Computed properties of K2TlFeO4 (I-4)

The starting structure is a calculated one from the Alexandria database (agm004765124).

r2SCAN: meta-GGA DFT (VASP), gave the structure
G0W0@r2SCAN: many-body GW (VASP), at the r2SCAN geometry
PBEsol: plane-wave DFT (VASP), relaxed for itself

Computing times, on virtual CPUs of a shared Intel Xeon server
Method | k-points | One run
r2SCAN (VASP) | 6×6×6 | not given
PBEsol (VASP) | 6×6×6 | not given
rSCAN (GPAW) | 6×6×6 | 9.9 min on 6 CPUs
PBEsol0 (VASP) | 3×3×3 | not given
HSE06 (VASP) | 3×3×3 | not given
G0W0@r2SCAN (VASP) | 3×3×3 | not given
evGW0@r2SCAN (VASP) | 3×3×3 | not given
PBEsol+DMFT (w2dynamics) | 8×8×8 | not given
One run is the wall time to compute the 8-atom cell from scratch, at fixed geometry with those k-points, plus any analysis of its bands, orbitals and charges, which differs between methods. Semilocal runs correct the energies, forces and stresses of PBEsol0 (VASP) and HSE06 (VASP) for a coarse k-mesh, and a single run's time leaves them out. DMFT's k-points and times are for primitive cells, which can have fewer atoms, and one run covers its bands and all the iterations of its loop.

The G0W0@r2SCAN gap is rough, as its basis and k-mesh aren't fully converged. Spin-orbit coupling is left out of the properties listed below, though the crystal holds Tl. Bulk K2TlFeO4 was computed with parallel spins. At its relaxed geometry under PBEsol, one antiparallel start ends about 45 meV per magnetic atom lower, so the moment, gap and stability given are not the ground state's.

The crystal is tetragonal (I-4). Its primitive cell in fractional coordinates:
a, b, c = 5.725, 5.725, 5.725 Å; α, β, γ = 117.14°, 117.14°, 95.03°
O 0.6441 0.2091 0.1165
O 0.4724 0.3559 0.565
O 0.0926 0.5276 0.8835
O 0.7909 0.9074 0.435
K 0 0 0
K 0.25 0.75 0.5
Fe 0.75 0.25 0.5
Tl 0.5 0.5 0

Method | Band gap (eV) | Formation energy (eV/atom) | Spin moment per atom (μB) | Volume per atom (Å³)
r2SCAN | 0.66 | −1.435 | 0.63 | 17.23
G0W0@r2SCAN | 1.54 | n/a | n/a | n/a
PBEsol | 0.00 | −1.239 | 0.62 | 17.20

In r2SCAN the valence edge is mainly O p and Fe d; the conduction edge is mainly O p and Tl s. The self-consistent evGW0@r2SCAN in the program VASP gives a band gap of 1.70 eV. The hybrid PBEsol0 in the program VASP disagrees on the band gap, giving 2.64 eV. The hybrid HSE06 in the program VASP disagrees on the band gap, giving 2.21 eV. Dynamical mean-field theory (PBEsol+DMFT in w2dynamics; U = 7.2 eV and J = 0.82 eV on Fe d; a static U of 8 eV on O p) describes the paramagnet at 600 K. Such results depend on U and J, and a gap is typically 0.6 eV off. The paramagnet is an insulator, whose states are 42% Fe d just below the gap and 1% just above. It has a gap of about 1.6 eV and unscreened d moments of up to 4.6 μB.

At 0 K, r2SCAN finds it unstable against strain, though N12 in the program VASP finds no imaginary vibration at the zone centre.